Relaxed structures: La2Ir2Al3

In La2Ir2Al3, a fraction x of the Al atoms was replaced by Ga. Every composition used one cell of 7 atoms with 3 of these sites, and the atoms and the lattice relaxed.

La2Ir2Al3 (C2/m), relaxed in PBEsol (our DFT code):
{"group": "C2/m", "cell": {"a": 10.605, "b": 4.159, "c": 7.287, "beta": 117.62}, "sites": [["Al", "2a", 0, 0, 0], ["Al", "4i", 0.1481, 0, 0.4349], ["Ir", "4i", 0.1287, 0.5, 0.2089], ["La", "4i", 0.1419, 0.5, 0.7671]]}

La2Ir2Al3 (C2/m), relaxed in vdW-DF3-opt1 (Quantum ESPRESSO):
{"group": "C2/m", "cell": {"a": 10.679, "b": 4.161, "c": 7.332, "beta": 117.6}, "sites": [["Al", "2a", 0, 0, 0], ["Al", "4i", 0.1476, 0, 0.4348], ["Ir", "4i", 0.1308, 0.5, 0.2094], ["La", "4i", 0.1416, 0.5, 0.7682]]}

La2Ir2Al3 (C2/m), relaxed in r2SCAN+SOC (our DFT code):
{"group": "C2/m", "cell": {"a": 10.94, "b": 4.148, "c": 7.366, "beta": 118.65}, "sites": [["Al", "2a", 0, 0, 0], ["Al", "4i", 0.1535, 0, 0.4326], ["Ir", "4i", 0.1309, 0.5, 0.2059], ["La", "4i", 0.1397, 0.5, 0.7637]]}

La2Ir2Al3 (C2/m), relaxed in HSE06 (our DFT code):
{"group": "C2/m", "cell": {"a": 10.813, "b": 4.149, "c": 7.376, "beta": 118.38}, "sites": [["Al", "2a", 0, 0, 0], ["Al", "4i", 0.1517, 0, 0.4339], ["Ir", "4i", 0.1283, 0.5, 0.2078], ["La", "4i", 0.1411, 0.5, 0.7628]]}

La2Ir2Al3 (C2/m), relaxed in HISS+SOC (our DFT code):
{"group": "C2/m", "cell": {"a": 10.902, "b": 4.141, "c": 7.336, "beta": 118.65}, "sites": [["Al", "2a", 0, 0, 0], ["Al", "4i", 0.1541, 0, 0.4338], ["Ir", "4i", 0.1283, 0.5, 0.2049], ["La", "4i", 0.1408, 0.5, 0.7613]]}

La2Ir2Al3 (C2/m), relaxed in optB88-vdW (CP2K):
{"group": "C2/m", "cell": {"a": 11.019, "b": 4.152, "c": 7.414, "beta": 118.36}, "sites": [["Al", "2a", 0, 0, 0], ["Al", "4i", 0.1515, 0, 0.4337], ["Ir", "4i", 0.1329, 0.5, 0.2081], ["La", "4i", 0.1392, 0.5, 0.7665]]}

La2Ir2Al2Ga (C2/m), relaxed in PBEsol (our DFT code):
{"group": "C2/m", "cell": {"a": 10.491, "b": 4.168, "c": 7.269, "beta": 116.94}, "sites": [["Al", "4i", 0.1476, 0, 0.4357], ["Ga", "2a", 0, 0, 0], ["Ir", "4i", 0.1294, 0.5, 0.2129], ["La", "4i", 0.1428, 0.5, 0.7691]]}

La2Ir2Al2Ga (C2/m), relaxed in vdW-DF3-opt1 (Quantum ESPRESSO):
{"group": "C2/m", "cell": {"a": 10.544, "b": 4.167, "c": 7.308, "beta": 116.76}, "sites": [["Al", "4i", 0.147, 0, 0.4356], ["Ga", "2a", 0, 0, 0], ["Ir", "4i", 0.1317, 0.5, 0.214], ["La", "4i", 0.1425, 0.5, 0.7709]]}

La2Ir2Al2Ga (C2/m), relaxed in r2SCAN+SOC (our DFT code):
{"group": "C2/m", "cell": {"a": 10.785, "b": 4.169, "c": 7.342, "beta": 117.82}, "sites": [["Al", "4i", 0.1529, 0, 0.4337], ["Ga", "2a", 0, 0, 0], ["Ir", "4i", 0.131, 0.5, 0.2109], ["La", "4i", 0.1404, 0.5, 0.7657]]}

La2Ir2Al2Ga (C2/m), relaxed in HSE06 (our DFT code):
{"group": "C2/m", "cell": {"a": 10.681, "b": 4.174, "c": 7.36, "beta": 117.74}, "sites": [["Al", "4i", 0.1515, 0, 0.4349], ["Ga", "2a", 0, 0, 0], ["Ir", "4i", 0.1286, 0.5, 0.2126], ["La", "4i", 0.1418, 0.5, 0.7641]]}

La2Ir2Al2Ga (C2/m), relaxed in HISS+SOC (our DFT code):
{"group": "C2/m", "cell": {"a": 10.777, "b": 4.161, "c": 7.33, "beta": 118.17}, "sites": [["Al", "4i", 0.1537, 0, 0.4344], ["Ga", "2a", 0, 0, 0], ["Ir", "4i", 0.1281, 0.5, 0.209], ["La", "4i", 0.1416, 0.5, 0.762]]}

La2Ir2Al2Ga (C2/m), relaxed in optB88-vdW (CP2K):
{"group": "C2/m", "cell": {"a": 10.866, "b": 4.171, "c": 7.403, "beta": 117.09}, "sites": [["Al", "4i", 0.1512, 0, 0.4353], ["Ga", "2a", 0, 0, 0], ["Ir", "4i", 0.1358, 0.5, 0.2154], ["La", "4i", 0.1394, 0.5, 0.7693]]}

La2Ir2AlGa2 (Cm), relaxed in PBEsol (our DFT code):
{"group": "Cm", "cell": {"a": 10.458, "b": 4.162, "c": 7.244, "beta": 116.61}, "sites": [["Al", "2a", 0.3509, 0.5, 0.5636], ["Ga", "2a", 0.0026, 0, 0.9995], ["Ga", "2a", 0.1412, 0, 0.4381], ["Ir", "2a", 0.132, 0.5, 0.2072], ["Ir", "2a", 0.3723, 0, 0.7885], ["La", "2a", 0.1435, 0.5, 0.7689], ["La", "2a", 0.3573, 0, 0.2343]]}

La2Ir2AlGa2 (Cm), relaxed in optB88-vdW (CP2K):
{"group": "Cm", "cell": {"a": 10.821, "b": 4.173, "c": 7.388, "beta": 116.78}, "sites": [["Al", "2a", 0.3472, 0.5, 0.5634], ["Ga", "2a", 0.003, 0, 0.9994], ["Ga", "2a", 0.1411, 0, 0.4384], ["Ir", "2a", 0.1399, 0.5, 0.2062], ["Ir", "2a", 0.3669, 0, 0.787], ["La", "2a", 0.1414, 0.5, 0.7711], ["La", "2a", 0.3605, 0, 0.2345]]}

La2Ir2Ga3 (C2/m), relaxed in PBEsol (our DFT code):
{"group": "C2/m", "cell": {"a": 10.399, "b": 4.176, "c": 7.184, "beta": 116.09}, "sites": [["Ga", "2a", 0, 0, 0], ["Ga", "4i", 0.141, 0, 0.4383], ["Ir", "4i", 0.1295, 0.5, 0.2055], ["La", "4i", 0.1445, 0.5, 0.7651]]}

La2Ir2Ga3 (C2/m), relaxed in r2SCAN+SOC (our DFT code):
{"group": "C2/m", "cell": {"a": 10.741, "b": 4.15, "c": 7.309, "beta": 117.33}, "sites": [["Ga", "2a", 0, 0, 0], ["Ga", "4i", 0.147, 0, 0.437], ["Ir", "4i", 0.1333, 0.5, 0.2018], ["La", "4i", 0.1422, 0.5, 0.7632]]}

La2Ir2Ga3 (C2/m), relaxed in HISS+SOC (our DFT code):
{"group": "C2/m", "cell": {"a": 10.743, "b": 4.143, "c": 7.289, "beta": 117.55}, "sites": [["Ga", "2a", 0, 0, 0], ["Ga", "4i", 0.1489, 0, 0.438], ["Ir", "4i", 0.1313, 0.5, 0.2001], ["La", "4i", 0.1431, 0.5, 0.762]]}

La2Ir2Ga3 (C2/m), relaxed in optB88-vdW (CP2K):
{"group": "C2/m", "cell": {"a": 10.72, "b": 4.203, "c": 7.341, "beta": 116.19}, "sites": [["Ga", "2a", 0, 0, 0], ["Ga", "4i", 0.1419, 0, 0.4391], ["Ir", "4i", 0.135, 0.5, 0.2035], ["La", "4i", 0.1429, 0.5, 0.7668]]}
